Relaxed structures: Ga5As2Sb3

The amount of Ge in Ga5As2Sb3 was varied, by putting it in place of one Ga atom (site 4 of 5) in cells of 30 and 10 atoms. In each cell the atoms and the lattice relaxed.

Ge substituting for Ga (site 4 of 5) in Ga5As2Sb3 (R3m), 6.67% Ge, relaxed in r2SCAN (VASP):
30
Lattice="0.0013 7.321 -0.0014 6.3422 3.6617 -0.0027 -2.1085 -1.2174 -17.2651" pbc="T T T"
Sb 0.011 2.44 -14.771
Sb 4.233 2.451 -14.772
Sb 2.113 6.1 -14.773
Ga -0.003 4.878 -13.841
Ga 4.233 4.896 -13.843
Ga 2.131 8.538 -13.843
Sb 2.091 1.236 -11.172
Sb 0.031 4.898 -11.172
Sb 4.231 4.854 -11.174
Ge 4.233 7.324 -10.192
Ga 0.004 0.003 -10.146
Ga 2.119 3.663 -10.148
As 0.004 0.003 -7.702
As 2.119 3.663 -7.704
As 4.231 7.323 -7.703
Ga 0.017 2.437 -6.967
Ga 4.234 2.457 -6.969
Ga 2.105 6.095 -6.965
Sb -0.005 2.441 -4.309
Sb 2.115 6.101 -4.307
Sb 4.227 9.757 -4.311
Ga 2.109 1.221 -3.369
Ga 0 4.88 -3.368
Ga 4.226 4.877 -3.37
As 2.115 1.222 -0.908
As 0.003 4.882 -0.907
As 4.231 4.881 -0.91
Ga 0.003 0.001 -0.188
Ga 2.117 3.663 -0.189
Ga 4.231 7.323 -0.192

Ge substituting for Ga (site 4 of 5) in Ga5As2Sb3 (R3m), 6.67% Ge, relaxed in PBEsol (VASP):
30
Lattice="0.0021 7.2977 -0.0019 6.3232 3.6507 -0.0037 -2.1001 -1.2125 -17.2231" pbc="T T T"
Sb 0.015 2.434 -14.738
Sb 4.223 2.445 -14.74
Sb 2.11 6.083 -14.742
Ga 0.001 4.865 -13.808
Ga 4.224 4.883 -13.811
Ga 2.128 8.513 -13.811
Sb 2.084 1.233 -11.15
Sb 4.219 4.838 -11.152
Sb 0.032 4.883 -11.15
Ge 4.222 7.302 -10.174
Ga 0.004 0.003 -10.119
Ga 2.113 3.652 -10.121
As 0.003 0.002 -7.677
As 2.112 3.651 -7.679
As 4.218 7.3 -7.687
Ga 0.014 2.43 -6.95
Ga 4.219 2.447 -6.952
Ga 2.101 6.077 -6.95
Sb -0.004 2.435 -4.3
Sb 2.113 6.084 -4.301
Sb 4.218 9.726 -4.304
Ga 2.105 1.219 -3.361
Ga 0.005 4.867 -3.359
Ga 4.217 4.863 -3.362
As 2.107 1.219 -0.902
As 0.004 4.866 -0.9
As 4.218 4.865 -0.904
Ga 0.002 0.001 -0.185
Ga 2.111 3.651 -0.187
Ga 4.218 7.3 -0.192

Ge substituting for Ga (site 4 of 5) in Ga5As2Sb3 (R3m), 20% Ge, relaxed in r2SCAN (VASP):
10
Lattice="2.1357 3.6991 0 -2.1357 3.6991 0 0 -2.4661 17.1562" pbc="T T T"
Sb 0 0 2.486
Ga 0 2.466 3.391
Sb 0 2.466 6.082
Ge 0 4.932 7.076
As 0 4.932 9.547
Ga 0 0 10.208
Sb 0 0 12.87
Ga 0 2.466 13.79
As 0 2.466 16.254
Ga 0 4.932 16.945

Ge substituting for Ga (site 4 of 5) in Ga5As2Sb3 (R3m), 20% Ge, relaxed in PBEsol (VASP):
10
Lattice="2.1286 3.6868 0 -2.1286 3.6868 0 0 -2.4578 17.0923" pbc="T T T"
Sb 0 0 2.473
Ga 0 2.458 3.375
Sb 0 2.458 6.055
Ge 0 4.916 7.058
As 0 4.916 9.526
Ga 0 0 10.163
Sb 0 0 12.817
Ga 0 2.458 13.737
As 0 2.458 16.198
Ga 0 4.916 16.879
